Relaxed structures: Hf3Sn2S5Se5

In Hf3Sn2S5Se5, every Hf atom was replaced by Ti, Ge, Zr or Nb. Each began in the structure of Hf3Sn2S5Se5, and the atoms and the lattice relaxed within its symmetry.

Hf3Sn2S5Se5 (P3m1), relaxed in HSE06+D3(BJ):
{"group": "P3m1", "cell": {"a": 3.67, "c": 29.246}, "sites": [["Hf", "1a", 0, 0, 0.0009], ["Hf", "1a", 0, 0, 0.3943], ["Hf", "1a", 0, 0, 0.6007], ["S", "1b", "1/3", "2/3", 0.0491], ["S", "1b", "1/3", "2/3", 0.8569], ["S", "1c", "2/3", "1/3", 0.1447], ["S", "1c", "2/3", "1/3", 0.3468], ["S", "1c", "2/3", "1/3", 0.9527], ["Se", "1b", "1/3", "2/3", 0.2484], ["Se", "1b", "1/3", "2/3", 0.4492], ["Se", "1b", "1/3", "2/3", 0.6549], ["Se", "1c", "2/3", "1/3", 0.5465], ["Se", "1c", "2/3", "1/3", 0.7532], ["Sn", "1a", 0, 0, 0.1939], ["Sn", "1a", 0, 0, 0.8078]]}

Ti3Sn2S5Se5 (P3m1), relaxed in rVV10:
{"group": "P3m1", "cell": {"a": 3.651, "c": 29.715}, "sites": [["S", "1b", "1/3", "2/3", 0.0462], ["S", "1b", "1/3", "2/3", 0.8598], ["S", "1c", "2/3", "1/3", 0.1428], ["S", "1c", "2/3", "1/3", 0.3516], ["S", "1c", "2/3", "1/3", 0.9563], ["Se", "1b", "1/3", "2/3", 0.251], ["Se", "1b", "1/3", "2/3", 0.4475], ["Se", "1b", "1/3", "2/3", 0.6496], ["Se", "1c", "2/3", "1/3", 0.5471], ["Se", "1c", "2/3", "1/3", 0.7515], ["Sn", "1a", 0, 0, 0.1941], ["Sn", "1a", 0, 0, 0.8085], ["Ti", "1a", 0, 0, 0.0013], ["Ti", "1a", 0, 0, 0.3944], ["Ti", "1a", 0, 0, 0.5983]]}

Ti3Sn2S5Se5 (P3m1), relaxed in r2SCAN+rVV10:
{"group": "P3m1", "cell": {"a": 3.596, "c": 29.961}, "sites": [["S", "1b", "1/3", "2/3", 0.0457], ["S", "1b", "1/3", "2/3", 0.8575], ["S", "1c", "2/3", "1/3", 0.1451], ["S", "1c", "2/3", "1/3", 0.3523], ["S", "1c", "2/3", "1/3", 0.957], ["Se", "1b", "1/3", "2/3", 0.2498], ["Se", "1b", "1/3", "2/3", 0.4466], ["Se", "1b", "1/3", "2/3", 0.6482], ["Se", "1c", "2/3", "1/3", 0.548], ["Se", "1c", "2/3", "1/3", 0.7527], ["Sn", "1a", 0, 0, 0.1949], ["Sn", "1a", 0, 0, 0.8077], ["Ti", "1a", 0, 0, 0.0013], ["Ti", "1a", 0, 0, 0.395], ["Ti", "1a", 0, 0, 0.598]]}

Ti3Sn2S5Se5 (P3m1), relaxed in HSE06+D3(BJ):
{"group": "P3m1", "cell": {"a": 3.544, "c": 28.743}, "sites": [["S", "1b", "1/3", "2/3", 0.0473], ["S", "1b", "1/3", "2/3", 0.8586], ["S", "1c", "2/3", "1/3", 0.1437], ["S", "1c", "2/3", "1/3", 0.3512], ["S", "1c", "2/3", "1/3", 0.9549], ["Se", "1b", "1/3", "2/3", 0.2524], ["Se", "1b", "1/3", "2/3", 0.4492], ["Se", "1b", "1/3", "2/3", 0.65], ["Se", "1c", "2/3", "1/3", 0.5459], ["Se", "1c", "2/3", "1/3", 0.7498], ["Sn", "1a", 0, 0, 0.1953], ["Sn", "1a", 0, 0, 0.8069], ["Ti", "1a", 0, 0, 0.0011], ["Ti", "1a", 0, 0, 0.3959], ["Ti", "1a", 0, 0, 0.5978]]}

Ge3Sn2S5Se5 (P3m1), relaxed in rVV10:
{"group": "P3m1", "cell": {"a": 3.691, "c": 29.707}, "sites": [["Ge", "1a", 0, 0, 0.0017], ["Ge", "1a", 0, 0, 0.395], ["Ge", "1a", 0, 0, 0.5984], ["S", "1b", "1/3", "2/3", 0.0475], ["S", "1b", "1/3", "2/3", 0.861], ["S", "1c", "2/3", "1/3", 0.1423], ["S", "1c", "2/3", "1/3", 0.3484], ["S", "1c", "2/3", "1/3", 0.9558], ["Se", "1b", "1/3", "2/3", 0.25], ["Se", "1b", "1/3", "2/3", 0.4464], ["Se", "1b", "1/3", "2/3", 0.6504], ["Se", "1c", "2/3", "1/3", 0.5464], ["Se", "1c", "2/3", "1/3", 0.7533], ["Sn", "1a", 0, 0, 0.1933], ["Sn", "1a", 0, 0, 0.8101]]}

Ge3Sn2S5Se5 (P3m1), relaxed in r2SCAN+rVV10:
{"group": "P3m1", "cell": {"a": 3.604, "c": 30.259}, "sites": [["Ge", "1a", 0, 0, 0.0014], ["Ge", "1a", 0, 0, 0.3957], ["Ge", "1a", 0, 0, 0.5987], ["S", "1b", "1/3", "2/3", 0.0454], ["S", "1b", "1/3", "2/3", 0.8575], ["S", "1c", "2/3", "1/3", 0.1452], ["S", "1c", "2/3", "1/3", 0.3513], ["S", "1c", "2/3", "1/3", 0.9574], ["Se", "1b", "1/3", "2/3", 0.2488], ["Se", "1b", "1/3", "2/3", 0.4446], ["Se", "1b", "1/3", "2/3", 0.6479], ["Se", "1c", "2/3", "1/3", 0.5495], ["Se", "1c", "2/3", "1/3", 0.7539], ["Sn", "1a", 0, 0, 0.1945], ["Sn", "1a", 0, 0, 0.8083]]}

Ge3Sn2S5Se5 (P3m1), relaxed in HSE06+D3(BJ):
{"group": "P3m1", "cell": {"a": 3.562, "c": 29.098}, "sites": [["Ge", "1a", 0, 0, 0.0013], ["Ge", "1a", 0, 0, 0.3959], ["Ge", "1a", 0, 0, 0.5988], ["S", "1b", "1/3", "2/3", 0.0464], ["S", "1b", "1/3", "2/3", 0.8586], ["S", "1c", "2/3", "1/3", 0.1439], ["S", "1c", "2/3", "1/3", 0.3503], ["S", "1c", "2/3", "1/3", 0.9562], ["Se", "1b", "1/3", "2/3", 0.2509], ["Se", "1b", "1/3", "2/3", 0.4462], ["Se", "1b", "1/3", "2/3", 0.6494], ["Se", "1c", "2/3", "1/3", 0.5481], ["Se", "1c", "2/3", "1/3", 0.7515], ["Sn", "1a", 0, 0, 0.1947], ["Sn", "1a", 0, 0, 0.8078]]}

Zr3Sn2S5Se5 (P3m1), relaxed in rVV10:
{"group": "P3m1", "cell": {"a": 3.787, "c": 30.056}, "sites": [["S", "1b", "1/3", "2/3", 0.0483], ["S", "1b", "1/3", "2/3", 0.8582], ["S", "1c", "2/3", "1/3", 0.1437], ["S", "1c", "2/3", "1/3", 0.3472], ["S", "1c", "2/3", "1/3", 0.9537], ["Se", "1b", "1/3", "2/3", 0.2477], ["Se", "1b", "1/3", "2/3", 0.4481], ["Se", "1b", "1/3", "2/3", 0.6546], ["Se", "1c", "2/3", "1/3", 0.5472], ["Se", "1c", "2/3", "1/3", 0.7541], ["Sn", "1a", 0, 0, 0.193], ["Sn", "1a", 0, 0, 0.8089], ["Zr", "1a", 0, 0, 0.001], ["Zr", "1a", 0, 0, 0.3934], ["Zr", "1a", 0, 0, 0.6008]]}

Zr3Sn2S5Se5 (P3m1), relaxed in r2SCAN+rVV10:
{"group": "P3m1", "cell": {"a": 3.736, "c": 30.258}, "sites": [["S", "1b", "1/3", "2/3", 0.0477], ["S", "1b", "1/3", "2/3", 0.8559], ["S", "1c", "2/3", "1/3", 0.146], ["S", "1c", "2/3", "1/3", 0.3481], ["S", "1c", "2/3", "1/3", 0.9542], ["Se", "1b", "1/3", "2/3", 0.2466], ["Se", "1b", "1/3", "2/3", 0.4474], ["Se", "1b", "1/3", "2/3", 0.6532], ["Se", "1c", "2/3", "1/3", 0.548], ["Se", "1c", "2/3", "1/3", 0.7553], ["Sn", "1a", 0, 0, 0.1937], ["Sn", "1a", 0, 0, 0.8082], ["Zr", "1a", 0, 0, 0.001], ["Zr", "1a", 0, 0, 0.394], ["Zr", "1a", 0, 0, 0.6006]]}

Zr3Sn2S5Se5 (P3m1), relaxed in HSE06+D3(BJ):
{"group": "P3m1", "cell": {"a": 3.683, "c": 29.078}, "sites": [["S", "1b", "1/3", "2/3", 0.0496], ["S", "1b", "1/3", "2/3", 0.857], ["S", "1c", "2/3", "1/3", 0.1447], ["S", "1c", "2/3", "1/3", 0.3464], ["S", "1c", "2/3", "1/3", 0.9521], ["Se", "1b", "1/3", "2/3", 0.2487], ["Se", "1b", "1/3", "2/3", 0.4499], ["Se", "1b", "1/3", "2/3", 0.6554], ["Se", "1c", "2/3", "1/3", 0.5458], ["Se", "1c", "2/3", "1/3", 0.753], ["Sn", "1a", 0, 0, 0.194], ["Sn", "1a", 0, 0, 0.8077], ["Zr", "1a", 0, 0, 0.0008], ["Zr", "1a", 0, 0, 0.3943], ["Zr", "1a", 0, 0, 0.6006]]}

Nb3Sn2S5Se5 (P3m1), relaxed in rVV10:
{"group": "P3m1", "cell": {"a": 3.626, "c": 30.16}, "sites": [["Nb", "1a", 0, 0, 0.0012], ["Nb", "1a", 0, 0, 0.3937], ["Nb", "1a", 0, 0, 0.6001], ["S", "1b", "1/3", "2/3", 0.0494], ["S", "1b", "1/3", "2/3", 0.8599], ["S", "1c", "2/3", "1/3", 0.1426], ["S", "1c", "2/3", "1/3", 0.3464], ["S", "1c", "2/3", "1/3", 0.9531], ["Se", "1b", "1/3", "2/3", 0.2499], ["Se", "1b", "1/3", "2/3", 0.4487], ["Se", "1b", "1/3", "2/3", 0.6543], ["Se", "1c", "2/3", "1/3", 0.5458], ["Se", "1c", "2/3", "1/3", 0.7525], ["Sn", "1a", 0, 0, 0.1935], ["Sn", "1a", 0, 0, 0.809]]}

Nb3Sn2S5Se5 (P3m1), relaxed in r2SCAN+rVV10:
{"group": "P3m1", "cell": {"a": 3.57, "c": 30.308}, "sites": [["Nb", "1a", 0, 0, 0.0012], ["Nb", "1a", 0, 0, 0.3944], ["Nb", "1a", 0, 0, 0.5995], ["S", "1b", "1/3", "2/3", 0.0488], ["S", "1b", "1/3", "2/3", 0.8577], ["S", "1c", "2/3", "1/3", 0.1448], ["S", "1c", "2/3", "1/3", 0.3475], ["S", "1c", "2/3", "1/3", 0.9536], ["Se", "1b", "1/3", "2/3", 0.249], ["Se", "1b", "1/3", "2/3", 0.4482], ["Se", "1b", "1/3", "2/3", 0.6527], ["Se", "1c", "2/3", "1/3", 0.5464], ["Se", "1c", "2/3", "1/3", 0.7535], ["Sn", "1a", 0, 0, 0.1944], ["Sn", "1a", 0, 0, 0.8082]]}

Nb3Sn2S5Se5 (P3m1), relaxed in HSE06+D3(BJ):
{"group": "P3m1", "cell": {"a": 3.499, "c": 29.068}, "sites": [["Nb", "1a", 0, 0, 0.0011], ["Nb", "1a", 0, 0, 0.3951], ["Nb", "1a", 0, 0, 0.5993], ["S", "1b", "1/3", "2/3", 0.051], ["S", "1b", "1/3", "2/3", 0.859], ["S", "1c", "2/3", "1/3", 0.1432], ["S", "1c", "2/3", "1/3", 0.3458], ["S", "1c", "2/3", "1/3", 0.9511], ["Se", "1b", "1/3", "2/3", 0.2519], ["Se", "1b", "1/3", "2/3", 0.4513], ["Se", "1b", "1/3", "2/3", 0.6549], ["Se", "1c", "2/3", "1/3", 0.5437], ["Se", "1c", "2/3", "1/3", 0.7502], ["Sn", "1a", 0, 0, 0.1949], ["Sn", "1a", 0, 0, 0.8074]]}

Ti3Sn2S5Se5 (P3m1), held on the lattice of Hf3Sn2S5Se5, relaxed in r2SCAN+D3(BJ):
{"group": "P3m1", "cell": {"a": 3.711, "c": 30.344}, "sites": [["S", "1b", "1/3", "2/3", 0.0431], ["S", "1b", "1/3", "2/3", 0.8552], ["S", "1c", "2/3", "1/3", 0.147], ["S", "1c", "2/3", "1/3", 0.3555], ["S", "1c", "2/3", "1/3", 0.9589], ["Se", "1b", "1/3", "2/3", 0.248], ["Se", "1b", "1/3", "2/3", 0.4454], ["Se", "1b", "1/3", "2/3", 0.6458], ["Se", "1c", "2/3", "1/3", 0.5499], ["Se", "1c", "2/3", "1/3", 0.7542], ["Sn", "1a", 0, 0, 0.195], ["Sn", "1a", 0, 0, 0.8073], ["Ti", "1a", 0, 0, 0.001], ["Ti", "1a", 0, 0, 0.3957], ["Ti", "1a", 0, 0, 0.5978]]}

Ti3Sn2S5Se5 (P3m1), held on the lattice of Hf3Sn2S5Se5, relaxed in rVV10:
{"group": "P3m1", "cell": {"a": 3.769, "c": 30.167}, "sites": [["S", "1b", "1/3", "2/3", 0.0437], ["S", "1b", "1/3", "2/3", 0.8576], ["S", "1c", "2/3", "1/3", 0.1445], ["S", "1c", "2/3", "1/3", 0.3548], ["S", "1c", "2/3", "1/3", 0.9584], ["Se", "1b", "1/3", "2/3", 0.249], ["Se", "1b", "1/3", "2/3", 0.4463], ["Se", "1b", "1/3", "2/3", 0.6473], ["Se", "1c", "2/3", "1/3", 0.5492], ["Se", "1c", "2/3", "1/3", 0.7529], ["Sn", "1a", 0, 0, 0.194], ["Sn", "1a", 0, 0, 0.808], ["Ti", "1a", 0, 0, 0.001], ["Ti", "1a", 0, 0, 0.395], ["Ti", "1a", 0, 0, 0.5982]]}

Ti3Sn2S5Se5 (P3m1), held on the lattice of Hf3Sn2S5Se5, relaxed in r2SCAN+rVV10:
{"group": "P3m1", "cell": {"a": 3.712, "c": 30.369}, "sites": [["S", "1b", "1/3", "2/3", 0.0433], ["S", "1b", "1/3", "2/3", 0.8553], ["S", "1c", "2/3", "1/3", 0.147], ["S", "1c", "2/3", "1/3", 0.3553], ["S", "1c", "2/3", "1/3", 0.9589], ["Se", "1b", "1/3", "2/3", 0.2481], ["Se", "1b", "1/3", "2/3", 0.4453], ["Se", "1b", "1/3", "2/3", 0.6459], ["Se", "1c", "2/3", "1/3", 0.5499], ["Se", "1c", "2/3", "1/3", 0.7542], ["Sn", "1a", 0, 0, 0.195], ["Sn", "1a", 0, 0, 0.8073], ["Ti", "1a", 0, 0, 0.0011], ["Ti", "1a", 0, 0, 0.3956], ["Ti", "1a", 0, 0, 0.5979]]}

Ti3Sn2S5Se5 (P3m1), held on the lattice of Hf3Sn2S5Se5, relaxed in HSE06+D3(BJ):
{"group": "P3m1", "cell": {"a": 3.672, "c": 29.239}, "sites": [["S", "1b", "1/3", "2/3", 0.045], ["S", "1b", "1/3", "2/3", 0.8558], ["S", "1c", "2/3", "1/3", 0.1463], ["S", "1c", "2/3", "1/3", 0.3541], ["S", "1c", "2/3", "1/3", 0.9576], ["Se", "1b", "1/3", "2/3", 0.2505], ["Se", "1b", "1/3", "2/3", 0.4473], ["Se", "1b", "1/3", "2/3", 0.6472], ["Se", "1c", "2/3", "1/3", 0.5478], ["Se", "1c", "2/3", "1/3", 0.7515], ["Sn", "1a", 0, 0, 0.1957], ["Sn", "1a", 0, 0, 0.8064], ["Ti", "1a", 0, 0, 0.0013], ["Ti", "1a", 0, 0, 0.3961], ["Ti", "1a", 0, 0, 0.5975]]}
